Relaxed structures: Ba2Al4Si3Ge

In Ba2Al4Si3Ge, one Si atom in 9 (5-fold site) was replaced by As, Sn or Sb. All runs used one cell of 30 atoms, in which the atoms and the lattice relaxed.

Ba2Al4Si3Ge (C222), relaxed in r2SCAN:
{"group": "C222", "cell": {"a": 6.649, "b": 6.703, "c": 9.986}, "sites": [["Al", "2a", 0, 0, 0], ["Al", "2b", 0, 0.5, 0], ["Al", "4k", 0.25, 0.25, 0.6163], ["Ba", "4k", 0.25, 0.25, 0.2564], ["Ge", "2c", 0, 0.5, 0.5], ["Si", "2d", 0, 0, 0.5], ["Si", "4k", 0.25, 0.25, 0.8793]]}

Ba2Al4Si3Ge (C222), relaxed in PBEsol:
{"group": "C222", "cell": {"a": 6.597, "b": 6.631, "c": 9.87}, "sites": [["Al", "2a", 0, 0, 0], ["Al", "2b", 0, 0.5, 0], ["Al", "4k", 0.25, 0.25, 0.6178], ["Ba", "4k", 0.25, 0.25, 0.2557], ["Ge", "2c", 0, 0.5, 0.5], ["Si", "2d", 0, 0, 0.5], ["Si", "4k", 0.25, 0.25, 0.8792]]}

Ba2Al4Si3Ge (C222), relaxed in HSE06:
{"group": "C222", "cell": {"a": 6.633, "b": 6.693, "c": 9.947}, "sites": [["Al", "2a", 0, 0, 0], ["Al", "2b", 0, 0.5, 0], ["Al", "4k", 0.25, 0.25, 0.6174], ["Ba", "4k", 0.25, 0.25, 0.2566], ["Ge", "2c", 0, 0.5, 0.5], ["Si", "2d", 0, 0, 0.5], ["Si", "4k", 0.25, 0.25, 0.8789]]}

Ba2Al4Si3Ge (C222), relaxed in HSEsol:
{"group": "C222", "cell": {"a": 6.585, "b": 6.635, "c": 9.872}, "sites": [["Al", "2a", 0, 0, 0], ["Al", "2b", 0, 0.5, 0], ["Al", "4k", 0.25, 0.25, 0.6177], ["Ba", "4k", 0.25, 0.25, 0.2565], ["Ge", "2c", 0, 0.5, 0.5], ["Si", "2d", 0, 0, 0.5], ["Si", "4k", 0.25, 0.25, 0.8788]]}

As substituting for Si (5-fold site) in Ba2Al4Si3Ge (C222), 1 in 9, relaxed in r2SCAN:
30
Lattice="4.7812 -4.7797 0 0 0 -9.9694 4.6712 9.4494 0" pbc="T T T"
Al 4.749 0.087 -9.952
Al 7.098 2.316 -9.952
Al 2.478 2.358 -9.953
Al 4.708 4.706 -9.953
Al 6.938 7.055 -9.953
Al 4.667 9.326 -9.952
Si 7.11 -0.062 -8.774
Si 2.372 -0.018 -8.789
Si 7.087 4.695 -8.774
Ba 4.763 -2.408 -7.49
Ba 4.743 2.353 -7.356
Ba 4.673 7.059 -7.356
Al 7.11 -0.061 -6.133
Al 2.372 -0.018 -6.143
Al 7.087 4.694 -6.133
Si 4.782 -4.768 -4.985
Ge 2.401 -2.388 -4.985
Si 4.744 -0.048 -4.985
Ge 7.098 2.316 -4.982
Ge 2.343 2.351 -4.985
Si 4.708 4.706 -4.982
Al 4.763 -2.408 -3.888
Al 4.728 2.337 -3.845
Al 4.688 7.075 -3.845
Ba 2.372 -0.018 -2.566
Ba 2.35 4.739 -2.556
Ba 7.066 4.674 -2.556
As 4.763 -2.408 -1.188
Si 4.748 2.356 -1.219
Si 4.668 7.056 -1.219

As substituting for Si (5-fold site) in Ba2Al4Si3Ge (C222), 1 in 9, relaxed in PBEsol:
30
Lattice="4.7267 -4.7243 0 0 0 -9.8502 4.6497 9.3715 0" pbc="T T T"
Al 4.705 0.076 -9.835
Al 2.44 2.341 -9.836
Al 7.039 2.311 -9.833
Al 4.675 4.673 -9.833
Al 6.911 7.005 -9.836
Al 4.646 9.27 -9.835
Si 2.351 -0.013 -8.68
Si 7.044 -0.046 -8.666
Si 7.033 4.667 -8.666
Ba 4.714 -2.375 -7.391
Ba 4.703 2.34 -7.284
Ba 4.648 7.006 -7.284
Al 2.351 -0.013 -6.082
Al 7.045 -0.043 -6.076
Al 7.032 4.665 -6.076
Si 4.727 -4.718 -4.924
Ge 2.371 -2.361 -4.925
Si 4.701 -0.032 -4.924
Ge 2.33 2.335 -4.925
Ge 7.039 2.311 -4.926
Si 4.675 4.673 -4.928
Al 4.714 -2.375 -3.816
Al 4.689 2.326 -3.787
Al 4.661 7.02 -3.787
Ba 2.351 -0.013 -2.527
Ba 7.005 4.64 -2.519
Ba 2.346 4.706 -2.519
As 4.714 -2.375 -1.169
Si 4.709 2.344 -1.207
Si 4.642 7.002 -1.207

As substituting for Si (5-fold site) in Ba2Al4Si3Ge (C222), 1 in 9, relaxed in HSE06:
30
Lattice="4.7774 -4.7758 0 0 0 -9.9215 4.654 9.4281 0" pbc="T T T"
Al 4.74 0.067 -9.907
Al 7.084 2.306 -9.906
Al 2.456 2.35 -9.908
Al 4.695 4.693 -9.905
Al 6.935 7.037 -9.908
Al 4.651 9.32 -9.907
Si 7.097 -0.069 -8.73
Si 2.368 -0.021 -8.743
Si 7.071 4.68 -8.73
Ba 4.757 -2.408 -7.442
Ba 4.73 2.343 -7.321
Ba 4.66 7.044 -7.321
Al 7.097 -0.067 -6.115
Al 2.368 -0.021 -6.121
Al 7.07 4.678 -6.115
Si 4.777 -4.766 -4.959
Ge 2.399 -2.387 -4.959
Si 4.736 -0.051 -4.959
Ge 2.337 2.346 -4.959
Ge 7.084 2.306 -4.96
Si 4.695 4.693 -4.961
Al 4.757 -2.408 -3.851
Al 4.717 2.328 -3.817
Al 4.674 7.059 -3.817
Ba 2.368 -0.021 -2.56
Ba 2.346 4.733 -2.547
Ba 7.044 4.654 -2.547
As 4.757 -2.408 -1.181
Si 4.734 2.344 -1.216
Si 4.656 7.042 -1.216

As substituting for Si (5-fold site) in Ba2Al4Si3Ge (C222), 1 in 9, relaxed in HSEsol:
30
Lattice="4.7386 -4.7368 0 0 0 -9.836 4.6235 9.3584 0" pbc="T T T"
Al 4.703 0.064 -9.824
Al 2.433 2.333 -9.825
Al 7.031 2.292 -9.819
Al 4.662 4.66 -9.819
Al 6.89 6.987 -9.825
Al 4.62 9.256 -9.824
Si 7.042 -0.066 -8.653
Si 2.35 -0.019 -8.668
Si 7.02 4.649 -8.653
Ba 4.719 -2.388 -7.376
Ba 4.694 2.326 -7.26
Ba 4.63 6.994 -7.26
Al 7.044 -0.062 -6.066
Al 2.35 -0.019 -6.07
Al 7.019 4.646 -6.066
Si 4.738 -4.726 -4.915
Ge 2.381 -2.368 -4.915
Si 4.7 -0.049 -4.915
Ge 2.319 2.33 -4.915
Ge 7.031 2.292 -4.918
Si 4.662 4.66 -4.919
Al 4.719 -2.388 -3.806
Al 4.681 2.312 -3.783
Al 4.642 7.008 -3.783
Ba 2.35 -0.019 -2.536
Ba 6.992 4.621 -2.524
Ba 2.332 4.699 -2.524
As 4.719 -2.388 -1.169
Si 4.7 2.329 -1.207
Si 4.624 6.991 -1.207

Sn substituting for Si (5-fold site) in Ba2Al4Si3Ge (C222), 1 in 9, relaxed in r2SCAN:
30
Lattice="4.7667 -4.7641 0 0 0 -10.0874 4.7071 9.4686 0" pbc="T T T"
Al 7.11 2.342 -10.061
Al 4.727 4.724 -10.06
Al 4.752 0.14 -10.029
Al 2.523 2.367 -10.029
Al 6.931 7.081 -10.029
Al 4.702 9.309 -10.029
Si 2.373 -0.01 -8.854
Si 7.081 4.695 -8.852
Si 2.373 4.754 -8.852
Ba 4.757 -2.392 -7.573
Ba 4.76 2.374 -7.441
Ba 4.694 7.074 -7.441
Al 2.373 -0.01 -6.236
Al 2.358 4.739 -6.21
Al 7.096 4.71 -6.21
Si 4.748 -0.015 -5.075
Ge 2.372 2.363 -5.074
Ge 7.082 7.086 -5.074
Si 4.706 9.464 -5.075
Ge 7.11 2.342 -5.031
Si 4.727 4.724 -5.032
Al 4.757 -2.392 -4.013
Al 4.736 2.35 -3.89
Al 4.718 7.098 -3.89
Ba 2.373 -0.01 -2.613
Ba 2.363 4.743 -2.593
Ba 7.091 4.706 -2.593
Sn 4.757 -2.392 -1.243
Si 4.772 2.388 -1.235
Si 4.682 7.061 -1.235

Sn substituting for Si (5-fold site) in Ba2Al4Si3Ge (C222), 1 in 9, relaxed in PBEsol:
30
Lattice="4.7151 -4.7129 0 0 0 -9.9703 4.6789 9.3895 0" pbc="T T T"
Al 4.71 0.138 -9.908
Al 7.049 2.332 -9.945
Al 2.496 2.351 -9.908
Al 4.691 4.689 -9.944
Al 6.886 7.026 -9.908
Al 4.672 9.239 -9.908
Si 2.352 -0.006 -8.753
Si 2.357 4.712 -8.747
Si 7.025 4.665 -8.747
Ba 4.709 -2.362 -7.482
Ba 4.722 2.362 -7.365
Ba 4.66 7.015 -7.365
Al 2.352 -0.006 -6.175
Al 2.345 4.7 -6.152
Al 7.037 4.677 -6.152
Si 4.705 0 -5.016
Ge 2.36 2.346 -5.015
Ge 7.049 2.332 -4.974
Si 4.691 4.689 -4.975
Ge 7.021 7.032 -5.015
Si 4.677 9.378 -5.016
Al 4.709 -2.362 -3.963
Al 4.696 2.337 -3.829
Al 4.686 7.04 -3.829
Ba 2.352 -0.006 -2.575
Ba 2.352 4.706 -2.557
Ba 7.029 4.671 -2.557
Sn 4.709 -2.362 -1.231
Si 4.733 2.375 -1.226
Si 4.649 7.003 -1.226

Sn substituting for Si (5-fold site) in Ba2Al4Si3Ge (C222), 1 in 9, relaxed in HSE06:
30
Lattice="4.7645 -4.7611 0 0 0 -10.0394 4.6946 9.4523 0" pbc="T T T"
Al 4.748 0.124 -9.98
Al 7.1 2.334 -10.016
Al 2.506 2.364 -9.981
Al 4.718 4.715 -10.014
Al 6.93 7.065 -9.981
Al 4.687 9.305 -9.98
Si 2.371 -0.012 -8.811
Si 2.367 4.745 -8.807
Si 7.069 4.684 -8.807
Ba 4.753 -2.392 -7.526
Ba 4.752 2.367 -7.408
Ba 4.683 7.062 -7.408
Al 2.371 -0.012 -6.216
Al 2.352 4.731 -6.193
Al 7.084 4.698 -6.193
Si 4.742 -0.016 -5.051
Si 4.693 9.445 -5.051
Ge 7.1 2.334 -5.008
Ge 2.372 2.359 -5.049
Si 4.718 4.715 -5.009
Ge 7.064 7.07 -5.049
Al 4.753 -2.392 -3.987
Al 4.729 2.343 -3.857
Al 4.707 7.086 -3.857
Ba 2.371 -0.012 -2.602
Ba 2.359 4.736 -2.584
Ba 7.077 4.693 -2.584
Sn 4.753 -2.392 -1.24
Si 4.762 2.379 -1.23
Si 4.673 7.05 -1.23

Sn substituting for Si (5-fold site) in Ba2Al4Si3Ge (C222), 1 in 9, relaxed in HSEsol:
30
Lattice="4.7229 -4.7201 0 0 0 -9.9664 4.6616 9.3787 0" pbc="T T T"
Al 4.71 0.122 -9.908
Al 2.484 2.347 -9.908
Al 7.044 2.319 -9.943
Al 4.682 4.679 -9.942
Al 6.88 7.012 -9.908
Al 4.654 9.236 -9.908
Si 2.351 -0.01 -8.745
Si 2.349 4.708 -8.74
Si 7.015 4.65 -8.74
Ba 4.713 -2.37 -7.47
Ba 4.714 2.35 -7.355
Ba 4.65 7.009 -7.355
Al 2.351 -0.01 -6.172
Al 2.336 4.695 -6.149
Al 7.028 4.663 -6.149
Si 4.704 -0.012 -5.013
Ge 2.354 2.341 -5.012
Ge 7.044 2.319 -4.972
Si 4.682 4.679 -4.973
Ge 7.01 7.017 -5.012
Si 4.66 9.37 -5.013
Al 4.713 -2.37 -3.955
Al 4.691 2.327 -3.828
Al 4.673 7.032 -3.828
Ba 2.351 -0.01 -2.584
Ba 2.343 4.699 -2.565
Ba 7.022 4.659 -2.565
Sn 4.713 -2.37 -1.234
Si 4.725 2.362 -1.226
Si 4.639 6.996 -1.226

Sb substituting for Si (5-fold site) in Ba2Al4Si3Ge (C222), 1 in 9, relaxed in r2SCAN:
30
Lattice="4.8016 -4.7978 0 0 0 -10.0526 4.6881 9.482 0" pbc="T T T"
Al 4.778 0.192 -9.984
Al 7.127 2.323 -10.029
Al 2.593 2.376 -9.985
Al 4.726 4.722 -10.028
Al 6.859 7.069 -9.985
Al 4.674 9.253 -9.984
Si 2.382 -0.019 -8.855
Si 7.094 4.689 -8.836
Si 2.358 4.755 -8.836
Ba 4.783 -2.418 -7.581
Ba 4.783 2.381 -7.377
Ba 4.669 7.063 -7.377
Al 7.14 -0.062 -6.176
Al 2.382 -0.019 -6.21
Al 7.114 4.708 -6.176
Si 0.004 0 -5.052
Si 4.76 -0.038 -5.052
Ge 2.398 -2.393 -5.05
Ge 7.127 2.323 -5.014
Ge 2.366 2.355 -5.05
Si 4.726 4.722 -5.016
Al 4.783 -2.418 -4.039
Al 4.748 2.346 -3.89
Al 4.704 7.098 -3.89
Ba 2.382 -0.019 -2.598
Ba 7.095 4.691 -2.586
Ba 2.357 4.753 -2.586
Sb 4.783 -2.418 -1.209
Si 4.791 2.388 -1.25
Si 4.661 7.056 -1.25

Sb substituting for Si (5-fold site) in Ba2Al4Si3Ge (C222), 1 in 9, relaxed in PBEsol:
30
Lattice="4.7535 -4.7512 0 0 0 -9.9228 4.6593 9.4081 0" pbc="T T T"
Al 4.738 0.177 -9.854
Al 7.067 2.313 -9.9
Al 2.554 2.36 -9.855
Al 4.691 4.688 -9.899
Al 6.828 7.017 -9.855
Al 4.643 9.2 -9.854
Si 2.361 -0.016 -8.74
Si 2.34 4.715 -8.718
Si 7.041 4.662 -8.718
Ba 4.738 -2.391 -7.473
Ba 4.745 2.368 -7.297
Ba 4.636 7.009 -7.297
Al 7.078 -0.051 -6.111
Al 2.361 -0.016 -6.142
Al 7.056 4.676 -6.111
Si 4.719 -0.023 -4.985
Ge 2.356 2.339 -4.984
Ge 7.067 2.313 -4.952
Si 4.691 4.688 -4.954
Ge 7.025 7.038 -4.984
Si 4.662 9.4 -4.985
Al 4.738 -2.391 -3.976
Al 4.709 2.332 -3.825
Al 4.672 7.045 -3.825
Ba 2.361 -0.016 -2.554
Ba 2.347 4.719 -2.547
Ba 7.035 4.657 -2.547
Sb 4.738 -2.391 -1.195
Si 4.754 2.376 -1.236
Si 4.627 7.001 -1.236

Sb substituting for Si (5-fold site) in Ba2Al4Si3Ge (C222), 1 in 9, relaxed in HSE06:
30
Lattice="4.7981 -4.7976 0 0 0 -10.0056 4.6689 9.4658 0" pbc="T T T"
Al 7.111 2.313 -9.983
Al 4.712 4.711 -9.983
Al 4.77 0.166 -9.939
Al 2.565 2.371 -9.939
Al 6.859 7.052 -9.939
Al 4.654 9.257 -9.939
Si 2.378 -0.022 -8.812
Si 2.347 4.746 -8.792
Si 7.077 4.677 -8.792
Ba 4.777 -2.42 -7.532
Ba 4.77 2.372 -7.345
Ba 4.654 7.051 -7.345
Al 7.126 -0.069 -6.158
Al 2.378 -0.022 -6.19
Al 7.096 4.694 -6.158
Si 0.003 -0.004 -5.026
Si 4.752 -0.039 -5.026
Ge 7.111 2.313 -4.992
Ge 2.363 2.351 -5.026
Si 4.712 4.711 -4.994
Ge 7.061 7.072 -5.026
Al 4.777 -2.42 -4.009
Al 4.736 2.338 -3.86
Al 4.688 7.085 -3.86
Ba 2.378 -0.022 -2.59
Ba 2.351 4.748 -2.578
Ba 7.073 4.675 -2.578
Sb 4.777 -2.42 -1.206
Si 4.775 2.376 -1.242
Si 4.649 7.047 -1.242

Sb substituting for Si (5-fold site) in Ba2Al4Si3Ge (C222), 1 in 9, relaxed in HSEsol:
30
Lattice="4.7568 -4.7561 0 0 0 -9.9276 4.6368 9.392 0" pbc="T T T"
Al 4.732 0.164 -9.863
Al 7.055 2.298 -9.906
Al 2.542 2.353 -9.862
Al 4.677 4.676 -9.906
Al 6.811 6.999 -9.862
Al 4.622 9.188 -9.863
Si 2.358 -0.02 -8.74
Si 7.024 4.644 -8.72
Si 2.33 4.708 -8.72
Ba 4.737 -2.398 -7.469
Ba 4.731 2.354 -7.29
Ba 4.622 6.998 -7.29
Al 7.07 -0.064 -6.113
Al 2.358 -0.02 -6.142
Al 7.04 4.66 -6.113
Si 4.714 -0.036 -4.985
Ge 2.345 2.333 -4.985
Ge 7.055 2.298 -4.954
Si 4.677 4.676 -4.956
Ge 7.009 7.019 -4.985
Si 4.64 9.388 -4.985
Al 4.737 -2.398 -3.971
Al 4.699 2.321 -3.828
Al 4.654 7.031 -3.828
Ba 2.358 -0.02 -2.57
Ba 7.019 4.641 -2.558
Ba 2.335 4.711 -2.558
Sb 4.737 -2.398 -1.196
Si 4.738 2.36 -1.239
Si 4.615 6.992 -1.239
